Relaxed structures: Cd2SSe

Biaxial strain was applied to Cd2SSe in the (110) plane. Positive strain is tensile. Indices refer to the conventional cell of the ordered crystal (P-4m2). On the cubic axes of the simpler crystal in which S and Se aren't told apart, (110) is of the type {100}. The atoms and the rest of the lattice relaxed, so that the only stress is the imposed one.

Cd2SSe (P-4m2), +1.5% biaxial strain in the (110) plane, relaxed in r2SCAN (VASP):
{"group": "C222", "cell": {"a": 5.876, "b": 6.102, "c": 6.097}, "sites": [["Cd", "4k", 0.25, 0.25, 0.2616], ["S", "2c", 0, 0.5, 0.5], ["Se", "2a", 0, 0, 0]]}

Cd2SSe (P-4m2), +1.5% biaxial strain in the (110) plane, relaxed in PBEsol (Quantum ESPRESSO):
{"group": "C222", "cell": {"a": 5.829, "b": 6.051, "c": 6.05}, "sites": [["Cd", "4k", 0.25, 0.25, 0.2619], ["S", "2c", 0, 0.5, 0.5], ["Se", "2a", 0, 0, 0]]}

Cd2SSe (P-4m2), +1.5% biaxial strain in the (110) plane, relaxed in LDA (GPAW):
{"group": "C222", "cell": {"a": 5.74, "b": 5.961, "c": 5.959}, "sites": [["Cd", "4k", 0.25, 0.25, 0.2621], ["S", "2c", 0, 0.5, 0.5], ["Se", "2a", 0, 0, 0]]}

Cd2SSe (P-4m2), +3% biaxial strain in the (110) plane, relaxed in r2SCAN (VASP):
{"group": "C222", "cell": {"a": 5.734, "b": 6.192, "c": 6.187}, "sites": [["Cd", "4k", 0.25, 0.25, 0.2613], ["S", "2c", 0, 0.5, 0.5], ["Se", "2a", 0, 0, 0]]}

Cd2SSe (P-4m2), +3% biaxial strain in the (110) plane, relaxed in PBEsol (Quantum ESPRESSO):
{"group": "C222", "cell": {"a": 5.691, "b": 6.141, "c": 6.139}, "sites": [["Cd", "4k", 0.25, 0.25, 0.2617], ["S", "2c", 0, 0.5, 0.5], ["Se", "2a", 0, 0, 0]]}

Cd2SSe (P-4m2), +3% biaxial strain in the (110) plane, relaxed in LDA (GPAW):
{"group": "C222", "cell": {"a": 5.603, "b": 6.049, "c": 6.047}, "sites": [["Cd", "4k", 0.25, 0.25, 0.2618], ["S", "2c", 0, 0.5, 0.5], ["Se", "2a", 0, 0, 0]]}

Cd2SSe (P-4m2), +4.5% biaxial strain in the (110) plane, relaxed in r2SCAN (VASP):
{"group": "C222", "cell": {"a": 5.586, "b": 6.283, "c": 6.277}, "sites": [["Cd", "4k", 0.25, 0.25, 0.2611], ["S", "2c", 0, 0.5, 0.5], ["Se", "2a", 0, 0, 0]]}

Cd2SSe (P-4m2), +4.5% biaxial strain in the (110) plane, relaxed in PBEsol (Quantum ESPRESSO):
{"group": "C222", "cell": {"a": 5.548, "b": 6.23, "c": 6.229}, "sites": [["Cd", "4k", 0.25, 0.25, 0.2614], ["S", "2c", 0, 0.5, 0.5], ["Se", "2a", 0, 0, 0]]}

Cd2SSe (P-4m2), +4.5% biaxial strain in the (110) plane, relaxed in LDA (GPAW):
{"group": "C222", "cell": {"a": 5.46, "b": 6.138, "c": 6.135}, "sites": [["Cd", "4k", 0.25, 0.25, 0.2615], ["S", "2c", 0, 0.5, 0.5], ["Se", "2a", 0, 0, 0]]}

Cd2SSe (P-4m2), +4.5% biaxial strain in the (110) plane, other dimensions held, relaxed in r2SCAN (VASP):
{"group": "C222", "cell": {"a": 6.012, "b": 6.283, "c": 6.277}, "sites": [["Cd", "4k", 0.25, 0.25, 0.261], ["S", "2c", 0, 0.5, 0.5], ["Se", "2a", 0, 0, 0]]}

Cd2SSe (P-4m2), +4.5% biaxial strain in the (110) plane, other dimensions held, relaxed in PBEsol (Quantum ESPRESSO):
{"group": "C222", "cell": {"a": 5.962, "b": 6.23, "c": 6.229}, "sites": [["Cd", "4k", 0.25, 0.25, 0.2613], ["S", "2c", 0, 0.5, 0.5], ["Se", "2a", 0, 0, 0]]}

Cd2SSe (P-4m2), +4.5% biaxial strain in the (110) plane, other dimensions held, relaxed in LDA (GPAW):
{"group": "C222", "cell": {"a": 5.873, "b": 6.138, "c": 6.135}, "sites": [["Cd", "4k", 0.25, 0.25, 0.2614], ["S", "2c", 0, 0.5, 0.5], ["Se", "2a", 0, 0, 0]]}
